Relaxed structures: LiCdPtSn

One point defect at a time was put into LiCdPtSn: Pt vacancy; Sn-on-Pt antisite. The perfect cell has 32 atoms. Its lattice was held, and the atoms relaxed.

LiCdPtSn (F-43m), relaxed in r2SCAN (VASP):
{"group": "F-43m", "cell": {"a": 6.545}, "sites": [["Cd", "4b", 0, 0, 0.5], ["Li", "4d", 0.25, 0.25, 0.75], ["Pt", "4c", 0.25, 0.25, 0.25], ["Sn", "4a", 0, 0, 0]]}

A neutral Pt vacancy in LiCdPtSn (F-43m), 32-atom cell, relaxed in r2SCAN (VASP):
{"group": "F-43m", "cell": {"a": 13.09}, "sites": [["Cd", "16e", 0.1182, 0.1182, 0.8818], ["Cd", "16e", 0.1263, 0.1263, 0.3737], ["Li", "4c", 0.25, 0.25, 0.25], ["Li", "4d", 0.25, 0.25, 0.75], ["Li", "24f", 0, 0, 0.2568], ["Pt", "4b", 0, 0, 0.5], ["Pt", "24g", 0.0024, 0.25, 0.75], ["Sn", "16e", 0.1244, 0.1244, 0.1244], ["Sn", "16e", 0.1263, 0.1263, 0.6263]]}

A neutral Pt vacancy in LiCdPtSn (F-43m), 32-atom cell, relaxed in PBEsol (VASP):
{"group": "F-43m", "cell": {"a": 13.016}, "sites": [["Cd", "16e", 0.1186, 0.1186, 0.8814], ["Cd", "16e", 0.1263, 0.1263, 0.3737], ["Li", "4c", 0.25, 0.25, 0.25], ["Li", "4d", 0.25, 0.25, 0.75], ["Li", "24f", 0, 0, 0.2565], ["Pt", "4b", 0, 0, 0.5], ["Pt", "24g", 0.0021, 0.25, 0.75], ["Sn", "16e", 0.1241, 0.1241, 0.1241], ["Sn", "16e", 0.1261, 0.1261, 0.6261]]}

A neutral Sn-on-Pt antisite in LiCdPtSn (F-43m), 32-atom cell, relaxed in r2SCAN (VASP):
{"group": "R3", "cell": {"a": 9.256, "c": 22.673}, "sites": [["Cd", "3a", 0, 0, 0.2437], ["Cd", "3a", 0, 0, 0.7506], ["Cd", "9b", 0.1618, 0.8271, 0.0851], ["Cd", "9b", 0.1696, 0.8118, 0.5834], ["Li", "3a", 0, 0, 0.365], ["Li", "3a", 0, 0, 0.8672], ["Li", "9b", 0.1591, 0.343, 0.7107], ["Li", "9b", 0.1594, 0.3427, 0.2102], ["Pt", "3a", 0, 0, 0.1194], ["Pt", "9b", 0.1594, 0.3425, 0.9602], ["Pt", "9b", 0.1635, 0.3407, 0.4607], ["Sn", "3a", 0, 0, 0.4877], ["Sn", "3a", 0, 0, 0.6187], ["Sn", "3a", 0, 0, 0.9983], ["Sn", "9b", 0.0114, 0.5132, 0.0037], ["Sn", "9b", 0.1662, 0.8264, 0.8339]]}

A neutral Sn-on-Pt antisite in LiCdPtSn (F-43m), 32-atom cell, relaxed in PBEsol (VASP):
{"group": "R3", "cell": {"a": 9.203, "c": 22.544}, "sites": [["Cd", "3a", 0, 0, 0.2454], ["Cd", "3a", 0, 0, 0.7517], ["Cd", "9b", 0.0002, 0.5037, 0.7512], ["Cd", "9b", 0.1701, 0.8172, 0.5829], ["Li", "3a", 0, 0, 0.3682], ["Li", "3a", 0, 0, 0.8699], ["Li", "9b", 0.1616, 0.3387, 0.2093], ["Li", "9b", 0.1618, 0.34, 0.7101], ["Pt", "3a", 0, 0, 0.1213], ["Pt", "9b", 0.1616, 0.3389, 0.9594], ["Pt", "9b", 0.1649, 0.3388, 0.4599], ["Sn", "3a", 0, 0, 0.4892], ["Sn", "3a", 0, 0, 0.6206], ["Sn", "3a", 0, 0, 0.999], ["Sn", "9b", 0.0136, 0.512, 0.0033], ["Sn", "9b", 0.1667, 0.8281, 0.8336]]}
